Relaxed structures: SnGeSi8

One point defect at a time was put into SnGeSi8: Si vacancy (site 2 of 8); Ge-on-Si antisite (site 6 of 8); Si interstitial. The perfect cell has 30 atoms. Its lattice was held, and the atoms relaxed.

SnGeSi8 (P1), relaxed in r2SCAN (VASP):
30
Lattice="-1.5155 3.9339 5.3631 1.5155 7.8679 -5.3631 -10.2287 1.967 0.0002" pbc="T T T"
Si -0.803 7.868 -4.343
Si -3.076 7.868 -3.75
Si -7.202 9.835 -3.535
Si -9.399 5.901 -2.648
Si -9.399 9.835 -2.648
Si -3.545 5.902 -2.513
Si -3.545 9.836 -2.513
Si -5.738 5.901 -1.679
Si -5.738 9.835 -1.679
Si -9.683 3.934 -1.35
Si -9.683 7.868 -1.35
Si -9.683 11.802 -1.35
Sn -1.9 1.967 -0.525
Sn -1.9 5.901 -0.525
Sn -1.9 9.835 -0.525
Ge -6.043 3.934 -0.314
Ge -6.043 7.868 -0.314
Ge -6.043 11.802 -0.314
Si -8.299 3.934 0.547
Si -8.299 7.868 0.547
Si -8.299 11.801 0.547
Si -2.318 3.934 1.02
Si -2.318 7.868 1.02
Si -4.591 3.934 1.614
Si -4.591 7.868 1.614
Si -8.718 5.901 1.828
Si -8.718 9.835 1.828
Si -10.915 5.901 2.715
Si -5.061 5.902 2.85
Si -7.253 5.901 3.684

SnGeSi8 (P1), relaxed in PBEsol (GPAW):
30
Lattice="-1.5144 3.9344 5.3597 1.5144 7.8687 -5.3597 -10.2244 1.9672 -0.0007" pbc="T T T"
Si -0.8 7.868 -4.342
Si -3.072 7.869 -3.745
Si -7.203 9.836 -3.536
Si -9.396 5.901 -2.645
Si -9.396 9.836 -2.645
Si -3.543 5.902 -2.511
Si -3.543 9.837 -2.511
Si -5.738 5.902 -1.682
Si -5.738 9.836 -1.682
Si -9.681 3.934 -1.35
Si -9.681 7.869 -1.35
Si -9.681 11.803 -1.35
Sn -1.899 1.966 -0.526
Sn -1.899 5.901 -0.526
Sn -1.899 9.835 -0.526
Ge -6.039 3.935 -0.315
Ge -6.039 7.87 -0.315
Ge -6.039 11.804 -0.315
Si -8.297 3.934 0.549
Si -8.297 7.868 0.549
Si -8.297 11.802 0.549
Si -2.315 3.934 1.018
Si -2.315 7.868 1.018
Si -4.586 3.935 1.615
Si -4.586 7.869 1.615
Si -8.717 5.901 1.823
Si -8.717 9.836 1.823
Si -10.91 5.901 2.714
Si -5.057 5.902 2.849
Si -7.253 5.902 3.678

A neutral Si vacancy (site 2 of 8) in SnGeSi8 (P1), 30-atom cell, relaxed in r2SCAN (VASP):
29
Lattice="-1.5155 3.9339 5.3631 1.5155 7.8679 -5.3631 -10.2287 1.967 0.0002" pbc="T T T"
Si -0.646 7.167 -4.413
Si -2.89 7.691 -3.805
Si -7.025 9.801 -3.524
Si -9.285 9.756 -2.685
Si -9.357 5.966 -2.557
Si -3.485 5.939 -2.397
Sn -2.802 9.808 -2.247
Si -5.669 5.95 -1.579
Si -5.497 9.789 -1.612
Si 0.329 9.796 -1.502
Si -9.602 3.901 -1.339
Si -9.545 7.926 -1.239
Sn -1.771 6.232 -0.464
Sn -1.788 1.706 -0.426
Ge -5.915 3.912 -0.291
Ge -5.991 11.777 -0.324
Ge -5.935 7.9 -0.174
Si -8.368 11.774 0.464
Si -8.172 3.913 0.556
Si -8.2 7.899 0.671
Si -2.123 4.012 0.913
Si -2.199 8.42 1.064
Si -4.359 4.036 1.571
Si -4.433 7.954 1.738
Si -8.592 5.871 1.865
Si -8.663 9.88 1.915
Si -10.821 5.886 2.695
Si -4.862 5.91 2.884
Si -7.095 5.883 3.691

A neutral Si vacancy (site 2 of 8) in SnGeSi8 (P1), 30-atom cell, relaxed in PBEsol (GPAW):
29
Lattice="-1.5144 3.9344 5.3597 1.5144 7.8687 -5.3597 -10.2244 1.9672 -0.0007" pbc="T T T"
Si -0.637 7.146 -4.437
Si -2.875 7.707 -3.8
Si -7.019 9.803 -3.522
Si -9.288 9.764 -2.694
Si -9.366 5.964 -2.565
Si -3.483 5.944 -2.4
Sn -2.749 9.806 -2.195
Si -5.67 5.95 -1.576
Si -5.473 9.789 -1.617
Si 0.28 9.793 -1.492
Si -9.61 3.9 -1.34
Si -9.545 7.929 -1.249
Sn -1.772 6.242 -0.47
Sn -1.794 1.7 -0.409
Ge -5.909 3.907 -0.286
Ge -5.99 11.78 -0.323
Ge -5.933 7.904 -0.169
Si -8.38 11.774 0.455
Si -8.173 3.913 0.552
Si -8.205 7.901 0.673
Si -2.12 4.016 0.907
Si -2.188 8.442 1.031
Si -4.353 4.022 1.586
Si -4.415 7.957 1.736
Si -8.595 5.868 1.862
Si -8.666 9.883 1.914
Si -10.824 5.879 2.7
Si -4.85 5.911 2.886
Si -7.089 5.884 3.682

A neutral Ge-on-Si antisite (site 6 of 8) in SnGeSi8 (P1), 30-atom cell, relaxed in r2SCAN (VASP):
30
Lattice="-1.5155 3.9339 5.3631 1.5155 7.8679 -5.3631 -10.2287 1.967 0.0002" pbc="T T T"
Si -0.814 7.868 -4.345
Si -3.08 7.871 -3.748
Ge -7.205 9.834 -3.538
Si -9.402 5.904 -2.655
Si -9.435 9.832 -2.637
Si -3.543 5.903 -2.515
Si -3.537 9.836 -2.51
Si -5.734 5.903 -1.682
Si -5.713 9.832 -1.655
Si -9.684 3.94 -1.358
Si -9.688 11.801 -1.353
Si -9.69 7.863 -1.346
Sn -1.897 1.967 -0.521
Sn -1.905 5.897 -0.521
Sn -1.899 9.838 -0.521
Ge -6.037 3.938 -0.318
Ge -6.04 7.864 -0.308
Ge -6.038 11.801 -0.313
Si -8.292 3.961 0.527
Si -8.299 7.868 0.547
Si -8.293 11.773 0.527
Si -2.321 3.932 1.023
Si -2.321 7.869 1.016
Si -4.592 3.934 1.616
Si -4.59 7.865 1.618
Si -8.716 5.907 1.826
Si -8.717 9.83 1.827
Si -10.914 5.901 2.714
Si -5.058 5.9 2.855
Si -7.252 5.901 3.684

A neutral Ge-on-Si antisite (site 6 of 8) in SnGeSi8 (P1), 30-atom cell, relaxed in PBEsol (GPAW):
30
Lattice="-1.5144 3.9344 5.3597 1.5144 7.8687 -5.3597 -10.2244 1.9672 -0.0007" pbc="T T T"
Si -0.813 7.869 -4.344
Si -3.076 7.872 -3.743
Ge -7.206 9.835 -3.54
Si -9.399 5.905 -2.653
Si -9.435 9.832 -2.634
Si -3.54 5.904 -2.513
Si -3.533 9.837 -2.507
Si -5.733 5.905 -1.686
Si -5.711 9.833 -1.656
Si -9.682 3.94 -1.359
Si -9.687 11.802 -1.352
Si -9.69 7.863 -1.344
Sn -1.895 1.967 -0.522
Sn -1.905 5.897 -0.522
Sn -1.898 9.839 -0.522
Ge -6.031 3.94 -0.32
Ge -6.036 7.864 -0.307
Ge -6.033 11.804 -0.314
Si -8.289 3.965 0.526
Si -8.296 7.869 0.549
Si -8.29 11.771 0.527
Si -2.317 3.932 1.022
Si -2.317 7.87 1.014
Si -4.588 3.935 1.617
Si -4.585 7.865 1.62
Si -8.716 5.908 1.822
Si -8.717 9.83 1.823
Si -10.909 5.901 2.714
Si -5.054 5.901 2.855
Si -7.252 5.902 3.678

A neutral Si interstitial in SnGeSi8 (P1), 30-atom cell, relaxed in r2SCAN (VASP):
31
Lattice="-1.5155 3.9339 5.3631 1.5155 7.8679 -5.3631 -10.2287 1.967 0.0002" pbc="T T T"
Si -0.662 7.849 -4.302
Si -3.004 7.683 -3.846
Si -7.133 9.932 -3.496
Si -3.472 9.727 -2.66
Si -9.403 5.925 -2.648
Si -9.288 9.894 -2.596
Si -3.545 5.835 -2.522
Si -5.733 5.958 -1.703
Si -5.67 9.82 -1.635
Si -9.667 7.912 -1.376
Si -9.622 11.866 -1.372
Si -9.66 3.968 -1.348
Si -4.002 11.323 -0.777
Sn -1.863 1.976 -0.509
Sn -1.886 5.915 -0.549
Sn -1.804 9.738 -0.538
Ge -6.031 4.017 -0.341
Ge -6.037 7.879 -0.301
Ge -6.299 12.011 -0.343
Si -8.272 3.995 0.538
Si -8.303 7.915 0.511
Si -8.442 11.865 0.637
Si -2.307 3.956 1.009
Si -2.341 7.841 1.043
Si -4.577 3.912 1.573
Si -4.611 7.803 1.63
Si -8.734 5.974 1.773
Si -8.735 9.85 1.83
Si -10.903 5.958 2.696
Si -5.076 5.816 2.898
Si -7.31 6.021 3.629

A neutral Si interstitial in SnGeSi8 (P1), 30-atom cell, relaxed in PBEsol (GPAW):
31
Lattice="-1.5144 3.9344 5.3597 1.5144 7.8687 -5.3597 -10.2244 1.9672 -0.0007" pbc="T T T"
Si -0.672 7.83 -4.272
Si -3.016 7.692 -3.883
Si -7.146 9.947 -3.487
Si -3.489 9.693 -2.691
Si -9.413 5.923 -2.64
Si -9.286 9.9 -2.564
Si -3.547 5.85 -2.538
Si -5.734 5.956 -1.709
Si -5.668 9.863 -1.656
Si -9.664 7.903 -1.362
Si -9.63 11.882 -1.365
Si -9.656 3.961 -1.346
Si -3.899 11.47 -0.907
Sn -1.892 5.917 -0.562
Sn -1.828 9.737 -0.559
Sn -1.857 1.969 -0.493
Ge -6.013 3.996 -0.335
Ge -6.025 7.901 -0.322
Ge -6.33 11.914 -0.29
Si -8.264 3.991 0.539
Si -8.287 7.911 0.524
Si -8.505 11.869 0.673
Si -2.3 3.96 1.017
Si -2.344 7.841 1.039
Si -4.568 3.905 1.595
Si -4.611 7.826 1.614
Si -8.701 5.959 1.791
Si -8.749 9.836 1.837
Si -10.88 5.96 2.693
Si -5.056 5.841 2.884
Si -7.284 5.953 3.67
